Computed properties of Ge3S4Se2 (P-3m1)

This crystal was modelled from Sn3S4Se2 (P-3m1; itself made from SnS2 by substitution) by replacing Sn by Ge.

Method
rVV10: plane-wave DFT, gave the structure
HSE06: hybrid DFT, at the rVV10 geometry

Computing times, on virtual CPUs of a shared Intel Xeon (Granite Rapids) server
Method | k-points | One run
rVV10 | 10×10×2 | 71 s on 1 CPU
r2SCAN | 10×10×2 | 2.5 min on 2 CPUs
HSE06 | 6×6×1 | 3.9 min on 1 CPU
One run is the wall time to compute the 9-atom cell from scratch, at fixed geometry with those k-points, plus any analysis of its bands, orbitals and charges, which differs between methods.

The formation energy's elemental references include the S8 molecule. The geometry comes from the rVV10 functional, which tends to make lattice constants too large, by up to about 3%.

Structure
The crystal is trigonal (P-3m1). Its primitive cell in fractional coordinates:
a, b, c = 3.549, 3.549, 17.735 Å; α, β, γ = 90°, 90°, 120°
S 0.3333 0.6667 0.0788
S 0.6667 0.3333 0.2431
S 0.3333 0.6667 0.7569
S 0.6667 0.3333 0.9212
Se 0.3333 0.6667 0.4115
Se 0.6667 0.3333 0.5885
Ge 0 0 0
Ge 0 0 0.3219
Ge 0 0 0.6781

Properties
Method | Band gap (eV) | Formation energy (eV/atom) | Volume per atom (Å³) | Highest TO phonon at Γ (cm⁻¹)
rVV10 | 0.00 | −0.205 | 21.50 | 359
HSE06 | 0.39 | n/a | n/a | n/a

It has no band gap in rVV10.

Stability
At 0 K, rVV10 finds no imaginary vibration at the zone centre.